Relaxed structures: Cd2Zn2Se3Te

In Cd2Zn2Se3Te, one Se atom in 12 (site 2 of 2) was replaced by P or Sb. All runs used one cell of 32 atoms, in which the atoms and the lattice relaxed.

P substituting for Se (site 2 of 2) in Cd2Zn2Se3Te (Pmm2), 1 in 12, relaxed in PBE:
{"group": "Fmm2", "cell": {"a": 16.86, "b": 17.062, "c": 12.32}, "sites": [["Cd", "8d", 0.1163, 0, 0.2617], ["Cd", "8d", 0.126, 0, 0.7533], ["Cd", "16e", 0.1243, 0.2493, 0.2338], ["P", "4a", 0, 0, 0.3877], ["Se", "4a", 0, 0, 0.8859], ["Se", "8d", 0.2494, 0, 0.386], ["Se", "16e", 0.1248, 0.121, 0.6143], ["Se", "16e", 0.125, 0.1192, 0.1151], ["Te", "8b", 0.25, 0.25, 0.3867], ["Te", "8c", 0, 0.2487, 0.388], ["Zn", "8c", 0, 0.1104, 0.4983], ["Zn", "8c", 0, 0.1185, 0.0044], ["Zn", "16e", 0.2499, 0.1175, 0.0043]]}

Sb substituting for Se (site 2 of 2) in Cd2Zn2Se3Te (Pmm2), 1 in 12, spin-polarized, relaxed in PBE:
{"group": "Fmm2", "cell": {"a": 17.042, "b": 17.182, "c": 12.378}, "sites": [["Cd", "8d", 0.1252, 0, 0.248], ["Cd", "8d", 0.1256, 0, 0.7546], ["Cd", "16e", 0.1255, 0.2476, 0.2369], ["Sb", "4a", 0, 0, 0.3879], ["Se", "4a", 0, 0, 0.8857], ["Se", "8d", 0.2498, 0, 0.3866], ["Se", "16e", 0.1258, 0.1215, 0.1105], ["Se", "16e", 0.1267, 0.1224, 0.6185], ["Te", "8b", 0.25, 0.25, 0.3866], ["Te", "8c", 0, 0.2498, 0.8863], ["Zn", "8c", 0, 0.1183, 0.0022], ["Zn", "8c", 0, 0.1219, 0.512], ["Zn", "16e", 0.249, 0.1186, 0.5025]]}
